Relaxed structures: SrLaSi3

Films of SrLaSi3 were cut with (001) or (100) faces. Each has the bulk's composition, and bare surfaces. Indices refer to the conventional cell of the ordered crystal (Cmcm). The in-plane lattice was held at the bulk's, and all atoms relaxed.

SrLaSi3 (Cmcm), relaxed in PBEsol:
{"group": "Cmcm", "cell": {"a": 4.502, "b": 25.428, "c": 4.018}, "sites": [["La", "4c", 0, 0.0682, 0.75], ["Si", "4c", 0, 0.3334, 0.25], ["Si", "4c", 0, 0.385, 0.75], ["Si", "4c", 0, 0.4772, 0.75], ["Sr", "4c", 0, 0.2017, 0.25]]}

The (001) surface of SrLaSi3 (Cmcm), 14.1 Å film, relaxed in r2SCAN:
35
Lattice="13.0052 -0.0367 0 -0.8021 4.5334 0 0 0 25.0696" pbc="T T F"
Sr 4.964 0.878 6.196
Si 0.106 2.356 6.418
Si 8.597 1.521 6.457
Si 2.441 2.77 6.467
La 10.466 4.189 6.548
La 1.743 0.308 8.446
Si 3.728 2.997 8.448
Sr 7.117 3.597 8.365
Si 9.705 1.717 8.496
Si 12.045 2.131 8.496
Sr 5.092 0.901 10.462
Si 8.435 1.492 10.508
Si 0.187 2.371 10.53
Si 2.525 2.784 10.525
La 10.482 4.192 10.544
La 1.745 0.309 12.535
Si 9.696 1.716 12.535
Si 12.025 2.128 12.535
Si 3.822 3.014 12.535
Sr 7.136 3.6 12.535
Si 0.187 2.371 14.539
Si 2.525 2.784 14.544
La 10.482 4.192 14.525
Sr 5.092 0.901 14.608
Si 8.435 1.492 14.561
La 1.743 0.308 16.624
Si 9.705 1.717 16.574
Si 12.045 2.131 16.574
Si 3.728 2.997 16.622
Sr 7.117 3.597 16.705
La 10.466 4.189 18.522
Si 8.597 1.521 18.612
Si 2.441 2.77 18.603
Si 0.106 2.356 18.651
Sr 4.964 0.878 18.874

The (001) surface of SrLaSi3 (Cmcm), 14.1 Å film, relaxed in PBEsol:
35
Lattice="12.9122 -0.0013 0 -0.7843 4.433 0 0 0 25.0696" pbc="T T F"
Sr 4.955 0.877 6.254
Si 0.106 2.305 6.42
Si 8.533 1.51 6.483
Si 2.431 2.716 6.488
La 10.403 4.127 6.596
Sr 7.061 3.535 8.412
La 1.729 0.306 8.488
Si 9.641 1.706 8.518
Si 11.966 2.117 8.499
Si 3.709 2.942 8.466
Sr 5.07 0.897 10.477
Si 8.377 1.482 10.523
Si 0.194 2.32 10.529
Si 2.514 2.731 10.531
La 10.421 4.13 10.553
La 1.73 0.306 12.535
Si 9.634 1.705 12.535
Si 11.947 2.114 12.535
Si 3.8 2.958 12.535
Sr 7.074 3.537 12.535
Si 8.377 1.482 14.547
Si 0.194 2.32 14.54
Si 2.514 2.731 14.539
La 10.421 4.13 14.517
Sr 5.07 0.897 14.592
La 1.729 0.306 16.581
Si 9.641 1.706 16.552
Si 11.966 2.117 16.571
Si 3.709 2.942 16.604
Sr 7.061 3.535 16.657
La 10.403 4.127 18.474
Si 8.533 1.51 18.586
Si 0.106 2.305 18.65
Si 2.431 2.716 18.582
Sr 4.955 0.877 18.816

The (100) surface of SrLaSi3 (Cmcm), 9.0 Å film, relaxed in r2SCAN:
40
Lattice="25.5998 0 0 0 4.0459 0 0 0 19.7451" pbc="T T F"
Sr 18.139 1.011 6.105
Sr 7.461 3.034 6.105
Si 2.871 1.011 6.458
La 10.981 1.011 6.494
La 14.618 3.034 6.494
Si 22.729 3.034 6.458
Si 21.524 1.011 6.638
Si 4.076 3.034 6.638
Si 0.579 1.011 6.7
Si 25.02 3.034 6.7
Si 8.431 1.011 8.432
Si 17.169 3.034 8.432
Si 13.405 1.011 8.485
Si 12.194 3.034 8.485
Si 15.828 1.011 8.561
Si 9.772 3.034 8.561
Sr 5.126 1.011 8.82
Sr 20.474 3.034 8.82
La 23.857 1.011 9.065
La 1.743 3.034 9.065
La 11.057 1.011 10.68
La 14.543 3.034 10.68
Sr 17.925 1.011 10.925
Sr 7.674 3.034 10.925
Si 3.028 1.011 11.185
Si 22.571 3.034 11.185
Si 0.605 1.011 11.261
Si 21.231 1.011 11.313
Si 4.369 3.034 11.313
Si 24.994 3.034 11.261
Si 13.379 1.011 13.045
Si 12.221 3.034 13.045
Si 8.724 1.011 13.107
Si 16.876 3.034 13.107
Si 15.671 1.011 13.287
La 23.781 1.011 13.251
La 1.819 3.034 13.251
Si 9.929 3.034 13.287
Sr 5.339 1.011 13.64
Sr 20.261 3.034 13.64

The (100) surface of SrLaSi3 (Cmcm), 9.0 Å film, relaxed in PBEsol:
40
Lattice="25.429 0 0 0 4.0184 0 0 0 19.7451" pbc="T T F"
Sr 17.983 1.005 6.208
Sr 7.446 3.014 6.208
Si 2.868 1.005 6.506
Si 22.561 3.014 6.506
La 10.938 1.005 6.577
La 14.491 3.014 6.577
Si 21.342 1.005 6.679
Si 4.087 3.014 6.679
Si 0.581 1.005 6.77
Si 24.848 3.014 6.77
Si 8.382 1.005 8.492
Si 17.047 3.014 8.492
Si 13.32 1.005 8.558
Si 15.712 1.005 8.599
Si 9.717 3.014 8.599
Si 12.109 3.014 8.558
Sr 5.117 1.005 8.832
Sr 20.312 3.014 8.832
La 23.674 1.005 9.046
La 1.755 3.014 9.046
La 10.959 1.005 10.699
La 14.47 3.014 10.699
Sr 17.831 1.005 10.913
Sr 7.598 3.014 10.913
Si 2.998 1.005 11.146
Si 22.431 3.014 11.146
Si 0.606 1.005 11.188
Si 24.823 3.014 11.188
Si 21.096 1.005 11.254
Si 4.333 3.014 11.254
Si 13.295 1.005 12.975
Si 12.134 3.014 12.975
Si 8.628 1.005 13.066
Si 16.801 3.014 13.066
Si 15.583 1.005 13.24
La 23.653 1.005 13.168
La 1.776 3.014 13.168
Si 9.846 3.014 13.24
Sr 5.268 1.005 13.537
Sr 20.161 3.014 13.537
